Magnetic moments of Gd7Cu8Ge10 (Cmmm)

The starting structure is that of Li8Ce7Ge10 (Cmmm), with Ce replaced by Gd, and Li replaced by Cu.

Method
VASP relaxed the atoms and the lattice in PBE+U, with PBE PAW potentials (Cu, Ge_d, Gd), a 520 eV cutoff, Gaussian smearing of 0.1 eV, U = 6 eV on Gd f and 6×4×4 k-points along the computed cell's own vectors. The spins are collinear and spin–orbit coupling is left out, so no moment has an orbital part. An atom's moment is the part within a sphere round it, so the atoms' moments needn't add up to the cell's.

Computing times, on virtual CPUs of a shared Intel Xeon server
Method | k-points | Work | Runs | Total CPU time
PBE+U (VASP) | 6×4×4 | 1 cell of 25 atoms, relaxed | 2 | 69 h
A total includes any relaxation, mostly from another method's geometry, and further runs for band edges, spin states, other properties or references, whose cells and meshes can differ.

The PBE+U formation energy is against the pure elements, each relaxed by the same method, and has no fitted corrections. In a test on known compounds, such values lay typically 0.05 eV per atom from measured enthalpies, and over 0.18 in one case of ten. It doesn't show whether the crystal is stable against other compounds.

Structure
The crystal is orthorhombic, Cmmm (No. 65), with a = 6.747 Å, b = 32.344 Å, c = 4.282 Å. These and the sites are of the conventional cell, and the computed one has 25 atoms.

Element | Site | Position | Spin moment in PBE+U (μB)
Cu | 8q | 0.1879, 0.0733, 1/2 | −0.02
Cu | 8p | 0.3130, 0.1418, 0 | −0.02
Ge | 8p | 0.1878, 0.2134, 0 | −0.04
Ge | 4j | 0, 0.3761, 1/2 | −0.03
Ge | 4i | 0, 0.0939, 0 | −0.03
Ge | 4h | 0.3089, 0, 1/2 | −0.04
Gd | 4j | 0, 0.1603, 1/2 | 6.89
Gd | 4j | 0, 0.2789, 1/2 | 6.89
Gd | 4i | 0, 0.4437, 0 | 6.90
Gd | 2a | 0, 0, 0 | 6.91

Results
Property | Method and value
Net spin moment of the 25-atom cell | PBE+U gives 49.60 μB
Formation energy | PBE+U gives −0.598 eV/atom
Volume | PBE+U gives 18.69 Å³ per atom

In PBE+U the state given has parallel spins, and no gap or one of under 0.1 eV. Its spins started with sizes of 7 μB on Gd. The crystal was relaxed from a start with parallel spins. No other order was tried, so the true one is left open. The relaxation kept the symmetry of the atoms and their starting spins. Any distortions of under 0.02 Å were then averaged out.